Crystal record: Nb5RuCN5 (P3m1)

Nb5RuCN5 was derived from Nb5MoCN5 (P3m1; itself made from NbN by substitution) by replacing Mo by Ru.

Method
Our DFT code relaxed the cell in r2SCAN, with our DFT code's soft PAW datasets, plane waves to 500 eV, Gaussian smearing of 0.1 eV. That geometry also served for the hybrid HSE06 (our DFT code). A copy was also relaxed with PBEsol (our DFT code) and the machine-learned potential PET-OMat-S.

Computing times, on virtual CPUs of a shared Intel Xeon server
Method | k-points | One run
r2SCAN (our DFT code) | 12×12×2 | 1.9 min on 1 CPU
PBEsol (our DFT code) | 12×12×2 | 60 s on 1 CPU
r2SCAN-L (VASP) | 12×12×2 | not given
r2SCAN+rVV10 (VASP) | 12×12×2 | not given
HSE06 (our DFT code) | 11×11×2 | 2.3 min on 4 CPUs
PET-OMat-S | n/a | under 1 s on 1 CPU
One run is the wall time to compute the 12-atom cell from scratch, at fixed geometry with those k-points, plus any analysis of its bands, orbitals and charges, which differs between methods.

A machine-learned potential finds that this structure, once disturbed, distorts and gains at least 37 meV per atom. The formation energy's elemental references include diamond-cubic C. HSE06 tends to make a metal's bands too wide and its moments too large, so a GGA is often nearer to measurement. The density of states is a broadened average over interpolated bands, and can be 20% or more from the value at the Fermi level itself.

Structure
The crystal is trigonal (P3m1). Its primitive cell in extended XYZ format, in Å:
12
Lattice="2.9736 0 0 -1.4868 2.5752 0 0 0 17.0336" pbc="T T T"
C 1.487 0.858 8.503
N 1.487 0.858 16.96
N 1.487 0.858 2.885
N 1.487 0.858 5.591
N 1.487 0.858 11.412
N 1.487 0.858 14.24
Nb 0 0 4.18
Nb 0 0 7.083
Nb 0 0 9.924
Nb 0 0 12.81
Nb 0 0 15.694
Ru 0 0 1.438

Stability
At 0 K, PBEsol finds it unstable, with imaginary vibration at the zone centre (down to 169i cm⁻¹).

Properties
Property | Method and value
Formation energy (eV/atom) | r2SCAN gives −0.770, PBEsol gives −0.782, PET-OMat-S gives −0.653
Volume per atom (Å³) | r2SCAN gives 10.87, PBEsol gives 10.66, PET-OMat-S gives 11.17
Density of states within 0.4 eV of E_F (states/eV per atom) | r2SCAN gives 0.53, HSE06 gives 0.42, PBEsol gives 0.52
Highest phonon at Γ (cm⁻¹) | PBEsol gives 685, PET-OMat-S gives 665

It has no band gap in r2SCAN, and the states at the Fermi level are mainly Ru d and Nb d. It has none in HSE06 either.